Relaxed structures: BiSb3

Films of BiSb3 with (11-20) faces were cut to different thicknesses. Each has the bulk's composition, and bare surfaces. The in-plane lattice was held at the bulk's, and all atoms relaxed.

BiSb3 (R3m), relaxed in PBEsol (VASP):
{"group": "R3m", "cell": {"a": 4.377, "c": 22.468}, "sites": [["Bi", "3a", 0, 0, 0.6171], ["Sb", "3a", 0, 0, 0.1188], ["Sb", "3a", 0, 0, 0.3851], ["Sb", "3a", 0, 0, 0.879]]}

The (11-20) surface of BiSb3 (R3m), 4.4 Å film, relaxed in PBEsol (VASP):
8
Lattice="7.9036 0.0014 0 -2.4255 7.1831 0 0 0 15.1886" pbc="T T F"
Sb 4.045 2.647 6.324
Sb -0.993 6.237 6.355
Bi 6.523 0.937 6.947
Sb 1.38 4.549 7
Sb 2.593 0.957 8.188
Bi 5.31 4.528 8.242
Sb 0.22 2.645 8.834
Sb 2.833 6.239 8.865

The (11-20) surface of BiSb3 (R3m), 6.6 Å film, relaxed in PBEsol (VASP):
12
Lattice="7.9036 0.0014 0 -2.4255 7.1831 0 0 0 17.3772" pbc="T T F"
Bi 6.422 0.984 6.573
Sb 4.161 2.591 6.579
Sb 1.217 4.579 6.686
Sb -0.887 6.247 6.657
Sb 2.697 0.979 8.689
Sb 0.18 2.576 8.689
Bi 5.344 4.519 8.689
Sb 2.825 6.231 8.689
Sb 1.217 4.579 10.691
Sb -0.887 6.247 10.72
Bi 6.422 0.984 10.804
Sb 4.161 2.591 10.798

The (11-20) surface of BiSb3 (R3m), 8.8 Å film, relaxed in PBEsol (VASP):
16
Lattice="7.9036 0.0014 0 -2.4255 7.1831 0 0 0 19.5658" pbc="T T F"
Sb 4.062 2.594 6.291
Sb -0.94 6.242 6.324
Bi 6.481 0.966 6.895
Sb 1.325 4.585 6.977
Sb 2.586 0.971 8.205
Bi 5.299 4.537 8.2
Sb 0.227 2.622 8.812
Sb 2.873 6.22 8.83
Sb 4.085 2.628 10.736
Sb -0.986 6.214 10.753
Bi 6.511 0.945 11.366
Sb 1.373 4.563 11.361
Sb 2.538 0.994 12.589
Bi 5.268 4.558 12.67
Sb 0.273 2.651 13.241
Sb 2.849 6.186 13.275
